Relaxed structures: As2Se3

A uniaxial stress strained a sheet of As2Se3 in its plane, at right angles to a shortest lattice vector. Positive strain is tensile. The atoms and the rest of the lattice relaxed, so that the only stress is the imposed one.

A sheet of As2Se3, relaxed in PBE (VASP):
10
Lattice="9.707 0 0 0 3.7755 0 0 0 18.7931" pbc="T T F"
Se 7 0 6.504
As 5.726 1.888 7.653
Se 0.493 1.888 7.752
As 8.682 0 8.78
Se 3.554 0 8.997
Se 6.881 1.888 9.796
As 1.754 1.888 10.014
Se 0.236 0 11.042
As 4.71 0 11.141
Se 3.436 1.888 12.289

A sheet of As2Se3, -1.2% uniaxial strain in its plane, at right angles to a shortest lattice vector, relaxed in PBE (VASP):
10
Lattice="9.591 0 0 0 3.7816 0 0 0 18.7931" pbc="T T F"
Se 6.897 0 6.485
As 5.624 1.891 7.633
Se 0.515 1.891 7.751
As 8.577 0 8.761
Se 3.521 0 9.019
Se 6.791 1.891 9.774
As 1.734 1.891 10.032
Se 0.205 0 11.042
As 4.687 0 11.16
Se 3.414 1.891 12.308

A sheet of As2Se3, +1.2% uniaxial strain in its plane, at right angles to a shortest lattice vector, relaxed in PBE (VASP):
10
Lattice="9.824 0 0 0 3.7691 0 0 0 18.7931" pbc="T T F"
Se 7.105 0 6.527
As 5.827 1.885 7.674
Se 0.468 1.885 7.752
As 8.787 0 8.799
Se 3.59 0 8.975
Se 6.971 1.885 9.819
As 1.775 1.885 9.994
Se 0.269 0 11.041
As 4.735 0 11.119
Se 3.457 1.885 12.267

A sheet of As2Se3, +2.4% uniaxial strain in its plane, at right angles to a shortest lattice vector, relaxed in PBE (VASP):
10
Lattice="9.9405 0 0 0 3.7637 0 0 0 18.7931" pbc="T T F"
Se 7.211 0 6.544
As 5.932 1.882 7.69
Se 0.448 1.882 7.752
As 8.894 0 8.817
Se 3.622 0 8.957
Se 7.064 1.882 9.836
As 1.793 1.882 9.977
Se 0.299 0 11.041
As 4.755 0 11.103
Se 3.475 1.882 12.249

A sheet of As2Se3, +2.4% uniaxial strain in its plane, at right angles to a shortest lattice vector, other dimensions held, relaxed in PBE (VASP):
10
Lattice="9.9405 0 0 0 3.7757 0 0 0 18.7931" pbc="T T F"
Se 7.209 0 6.55
As 5.931 1.888 7.695
Se 0.439 1.888 7.753
As 8.892 0 8.819
Se 3.622 0 8.954
Se 7.065 1.888 9.839
As 1.795 1.888 9.974
Se 0.307 0 11.04
As 4.755 0 11.098
Se 3.478 1.888 12.243
